Relaxed structures: GaBNP

One point defect at a time was put into a sheet of GaBNP: Ga-on-B antisite; N vacancy; Ga vacancy. The perfect cell has 32 atoms. Its lattice was held, and the atoms relaxed.

A sheet of GaBNP, relaxed in PBEsol:
32
Lattice="5.6325 -6.4688 0 5.6325 6.4688 0 0 0 16.453" pbc="T T F"
B 2.169 -1.617 6.648
N 3.561 -1.617 6.598
B 7.802 -1.617 6.648
N 9.194 -1.617 6.598
B 2.169 1.617 6.648
N 3.561 1.617 6.598
B 7.802 1.617 6.648
N 9.194 1.617 6.598
P 6.779 -3.234 6.88
P 1.146 0 6.88
P 6.779 0 6.88
P 6.779 3.234 6.88
Ga 4.432 -3.234 7.065
Ga 4.432 0 7.065
Ga 10.065 0 7.065
Ga 4.432 3.234 7.065
Ga 6.833 -3.234 9.388
Ga 1.2 0 9.388
Ga 6.833 0 9.388
Ga 6.833 3.234 9.388
P 4.486 -3.234 9.573
P 4.486 0 9.573
P 10.119 0 9.573
P 4.486 3.234 9.573
B 3.463 -1.617 9.805
B 9.096 -1.617 9.805
B 3.463 1.617 9.805
B 9.096 1.617 9.805
N 2.071 -1.617 9.855
N 7.704 -1.617 9.855
N 2.071 1.617 9.855
N 7.704 1.617 9.855

A neutral Ga-on-B antisite in a sheet of GaBNP, 32-atom cell, relaxed in PBEsol (doubtful: the result may have an error that comes from the set-up or the analysis):
32
Lattice="5.6325 -6.4688 0 5.6325 6.4688 0 0 0 16.453" pbc="T T F"
N 9.567 -1.617 6.218
Ga 7.767 -1.617 6.361
N 3.603 -1.617 6.625
N 3.567 1.642 6.573
N 9.199 1.593 6.573
B 2.209 -1.617 6.68
B 2.185 1.555 6.661
B 7.817 1.68 6.661
P 1.205 -0.031 6.942
P 6.837 3.265 6.942
P 6.671 -3.433 6.951
Ga 10.142 -0.006 6.974
P 6.671 0.199 6.951
Ga 4.509 3.241 6.974
Ga 4.379 -3.268 7.123
Ga 4.379 0.033 7.123
Ga 6.803 -3.242 9.431
Ga 1.178 -0.002 9.443
Ga 6.803 0.007 9.431
Ga 6.81 3.236 9.443
P 10.091 -0.003 9.519
P 4.458 3.237 9.519
P 4.455 -3.232 9.624
P 4.455 -0.003 9.624
N 7.683 -1.617 9.839
B 9.078 -1.617 9.778
B 3.441 1.627 9.825
B 9.074 1.608 9.825
N 2.041 -1.617 9.932
B 3.432 -1.617 9.874
N 2.05 1.62 9.908
N 7.682 1.615 9.908

A neutral N vacancy in a sheet of GaBNP, 32-atom cell, spin-polarized, relaxed in PBEsol (doubtful: the result may have an error that comes from the set-up or the analysis):
31
Lattice="5.6325 -6.4688 0 5.6325 6.4688 0 0 0 16.453" pbc="T T F"
B 2.154 -1.617 6.643
N 3.546 -1.617 6.578
B 8.108 -1.617 6.6
B 2.169 1.618 6.643
N 3.562 1.618 6.589
B 7.802 1.617 6.643
N 9.194 1.617 6.589
P 6.936 -3.143 6.931
P 6.936 -0.092 6.931
P 1.091 -0.005 6.876
P 6.723 3.239 6.876
Ga 4.478 -3.221 7.042
Ga 4.478 -0.014 7.042
Ga 9.903 -0.109 7.097
Ga 4.271 3.344 7.097
Ga 6.833 -3.236 9.409
Ga 1.178 -0.004 9.353
Ga 6.833 0.001 9.409
Ga 6.811 3.238 9.353
P 4.484 -3.233 9.534
P 4.484 -0.001 9.534
P 10.089 -0.014 9.581
P 4.457 3.249 9.581
N 2.06 -1.617 9.82
B 3.451 -1.617 9.766
B 3.449 1.607 9.787
B 9.082 1.627 9.787
B 9.058 -1.617 9.884
N 2.061 1.601 9.861
N 7.694 1.634 9.861
N 7.672 -1.617 9.954

A neutral Ga vacancy in a sheet of GaBNP, 32-atom cell, spin-polarized, relaxed in PBEsol (doubtful: the result may have an error that comes from the set-up or the analysis):
31
Lattice="5.6325 -6.4688 0 5.6325 6.4688 0 0 0 16.453" pbc="T T F"
N 9.08 -1.836 6.285
N 9.08 1.836 6.285
B 7.8 -1.598 6.53
B 7.8 1.598 6.53
N 3.561 -1.593 6.611
N 3.561 1.593 6.611
B 2.179 -1.549 6.687
B 2.179 1.549 6.687
P 6.778 -3.271 6.909
P 0.983 0 6.922
P 6.794 0 6.913
P 6.778 3.271 6.909
Ga 4.442 -3.25 7.003
Ga 4.442 3.25 7.003
Ga 4.436 0 7.127
Ga 6.861 -3.217 9.373
Ga 1.095 0 9.431
Ga 6.868 0 9.435
Ga 6.861 3.217 9.373
P 4.504 -3.264 9.498
P 4.504 3.264 9.498
P 4.514 0 9.609
N 2.088 -1.607 9.809
B 3.472 -1.624 9.768
N 2.088 1.607 9.809
B 3.472 1.624 9.768
N 7.745 -1.613 9.863
B 9.143 -1.572 9.903
N 7.745 1.613 9.863
B 9.143 1.572 9.903
P 10.18 0 10.27
